Relaxed structures: ScGe

Shear strain was applied to ScGe between [001] and [100]. The strain is the decrease of the right angle between them, in hundredths of a radian. Only the atoms relaxed in the strained cells.

ScGe (Cmcm), relaxed in GAM (VASP):
{"group": "Cmcm", "cell": {"a": 4.013, "b": 10.135, "c": 3.771}, "sites": [["Ge", "4c", 0, 0.4101, 0.75], ["Sc", "4c", 0, 0.1337, 0.75]]}

ScGe (Cmcm), relaxed in BLYP (VASP):
{"group": "Cmcm", "cell": {"a": 4.064, "b": 10.311, "c": 3.874}, "sites": [["Ge", "4c", 0, 0.4061, 0.75], ["Sc", "4c", 0, 0.1345, 0.75]]}

ScGe (Cmcm), relaxed in r2SCAN+SOC (our DFT code):
{"group": "Cmcm", "cell": {"a": 4.008, "b": 10.087, "c": 3.77}, "sites": [["Ge", "4c", 0, 0.4103, 0.75], ["Sc", "4c", 0, 0.1365, 0.75]]}

ScGe (Cmcm), relaxed in HISS (our DFT code):
{"group": "Cmcm", "cell": {"a": 4.004, "b": 10.057, "c": 3.744}, "sites": [["Ge", "4c", 0, 0.4107, 0.75], ["Sc", "4c", 0, 0.1368, 0.75]]}

ScGe (Cmcm), +1.5% shear strain between [001] and [100], relaxed in r2SCAN (our DFT code):
{"group": "C2/c", "cell": {"a": 4.009, "b": 10.086, "c": 3.77, "beta": 90.86}, "sites": [["Ge", "4e", 0, 0.4103, 0.75], ["Sc", "4e", 0, 0.1366, 0.75]]}

ScGe (Cmcm), +1.5% shear strain between [001] and [100], relaxed in PBEsol (our DFT code):
{"group": "C2/c", "cell": {"a": 3.974, "b": 10.001, "c": 3.738, "beta": 90.86}, "sites": [["Ge", "4e", 0, 0.4103, 0.75], ["Sc", "4e", 0, 0.1366, 0.75]]}

ScGe (Cmcm), +1.5% shear strain between [001] and [100], relaxed in GAM (VASP):
{"group": "C2/c", "cell": {"a": 4.013, "b": 10.134, "c": 3.772, "beta": 90.86}, "sites": [["Ge", "4e", 0, 0.4101, 0.75], ["Sc", "4e", 0, 0.1337, 0.75]]}

ScGe (Cmcm), +1.5% shear strain between [001] and [100], relaxed in BLYP (VASP):
{"group": "C2/c", "cell": {"a": 4.064, "b": 10.312, "c": 3.875, "beta": 90.86}, "sites": [["Ge", "4e", 0, 0.4062, 0.75], ["Sc", "4e", 0, 0.1345, 0.75]]}

ScGe (Cmcm), +1.5% shear strain between [001] and [100], relaxed in r2SCAN+SOC (our DFT code):
{"group": "C2/c", "cell": {"a": 4.008, "b": 10.087, "c": 3.77, "beta": 90.86}, "sites": [["Ge", "4e", 0, 0.4103, 0.75], ["Sc", "4e", 0, 0.1366, 0.75]]}

ScGe (Cmcm), +1.5% shear strain between [001] and [100], relaxed in HSE06 (our DFT code):
{"group": "C2/c", "cell": {"a": 4.008, "b": 10.091, "c": 3.762, "beta": 90.86}, "sites": [["Ge", "4e", 0, 0.4104, 0.75], ["Sc", "4e", 0, 0.1368, 0.75]]}

ScGe (Cmcm), +1.5% shear strain between [001] and [100], relaxed in HISS (our DFT code):
{"group": "C2/c", "cell": {"a": 4.004, "b": 10.057, "c": 3.745, "beta": 90.86}, "sites": [["Ge", "4e", 0, 0.4107, 0.75], ["Sc", "4e", 0, 0.1368, 0.75]]}

ScGe (Cmcm), +3% shear strain between [001] and [100], relaxed in r2SCAN (our DFT code):
{"group": "C2/c", "cell": {"a": 4.009, "b": 10.086, "c": 3.771, "beta": 91.72}, "sites": [["Ge", "4e", 0, 0.4104, 0.75], ["Sc", "4e", 0, 0.1366, 0.75]]}

ScGe (Cmcm), +3% shear strain between [001] and [100], relaxed in PBEsol (our DFT code):
{"group": "C2/c", "cell": {"a": 3.974, "b": 10.001, "c": 3.738, "beta": 91.72}, "sites": [["Ge", "4e", 0, 0.4104, 0.75], ["Sc", "4e", 0, 0.1366, 0.75]]}

ScGe (Cmcm), +3% shear strain between [001] and [100], relaxed in GAM (VASP):
{"group": "C2/c", "cell": {"a": 4.014, "b": 10.134, "c": 3.772, "beta": 91.72}, "sites": [["Ge", "4e", 0, 0.4102, 0.75], ["Sc", "4e", 0, 0.1337, 0.75]]}

ScGe (Cmcm), +3% shear strain between [001] and [100], relaxed in BLYP (VASP):
{"group": "C2/c", "cell": {"a": 4.064, "b": 10.312, "c": 3.875, "beta": 91.72}, "sites": [["Ge", "4e", 0, 0.4062, 0.75], ["Sc", "4e", 0, 0.1346, 0.75]]}

ScGe (Cmcm), +3% shear strain between [001] and [100], relaxed in r2SCAN+SOC (our DFT code):
{"group": "C2/c", "cell": {"a": 4.008, "b": 10.087, "c": 3.771, "beta": 91.72}, "sites": [["Ge", "4e", 0, 0.4104, 0.75], ["Sc", "4e", 0, 0.1366, 0.75]]}

ScGe (Cmcm), +3% shear strain between [001] and [100], relaxed in HSE06 (our DFT code):
{"group": "C2/c", "cell": {"a": 4.009, "b": 10.091, "c": 3.762, "beta": 91.72}, "sites": [["Ge", "4e", 0, 0.4105, 0.75], ["Sc", "4e", 0, 0.1369, 0.75]]}

ScGe (Cmcm), +3% shear strain between [001] and [100], relaxed in HISS (our DFT code):
{"group": "C2/c", "cell": {"a": 4.004, "b": 10.057, "c": 3.745, "beta": 91.72}, "sites": [["Ge", "4e", 0, 0.4108, 0.75], ["Sc", "4e", 0, 0.1369, 0.75]]}

ScGe (Cmcm), +4.5% shear strain between [001] and [100], relaxed in r2SCAN (our DFT code):
{"group": "C2/c", "cell": {"a": 4.009, "b": 10.086, "c": 3.771, "beta": 92.58}, "sites": [["Ge", "4e", 0, 0.4105, 0.75], ["Sc", "4e", 0, 0.1368, 0.75]]}

ScGe (Cmcm), +4.5% shear strain between [001] and [100], relaxed in PBEsol (our DFT code):
{"group": "C2/c", "cell": {"a": 3.975, "b": 10.001, "c": 3.739, "beta": 92.58}, "sites": [["Ge", "4e", 0, 0.4105, 0.75], ["Sc", "4e", 0, 0.1368, 0.75]]}

ScGe (Cmcm), +4.5% shear strain between [001] and [100], relaxed in GAM (VASP):
{"group": "C2/c", "cell": {"a": 4.014, "b": 10.134, "c": 3.772, "beta": 92.58}, "sites": [["Ge", "4e", 0, 0.4103, 0.75], ["Sc", "4e", 0, 0.1338, 0.75]]}

ScGe (Cmcm), +4.5% shear strain between [001] and [100], relaxed in BLYP (VASP):
{"group": "C2/c", "cell": {"a": 4.065, "b": 10.312, "c": 3.876, "beta": 92.58}, "sites": [["Ge", "4e", 0, 0.4063, 0.75], ["Sc", "4e", 0, 0.1347, 0.75]]}

ScGe (Cmcm), +4.5% shear strain between [001] and [100], relaxed in r2SCAN+SOC (our DFT code):
{"group": "C2/c", "cell": {"a": 4.009, "b": 10.087, "c": 3.771, "beta": 92.58}, "sites": [["Ge", "4e", 0, 0.4105, 0.75], ["Sc", "4e", 0, 0.1368, 0.75]]}

ScGe (Cmcm), +4.5% shear strain between [001] and [100], relaxed in HSE06 (our DFT code):
{"group": "C2/c", "cell": {"a": 4.009, "b": 10.091, "c": 3.763, "beta": 92.58}, "sites": [["Ge", "4e", 0, 0.4106, 0.75], ["Sc", "4e", 0, 0.1371, 0.75]]}

ScGe (Cmcm), +4.5% shear strain between [001] and [100], relaxed in HISS (our DFT code):
{"group": "C2/c", "cell": {"a": 4.005, "b": 10.057, "c": 3.745, "beta": 92.58}, "sites": [["Ge", "4e", 0, 0.4109, 0.75], ["Sc", "4e", 0, 0.1371, 0.75]]}
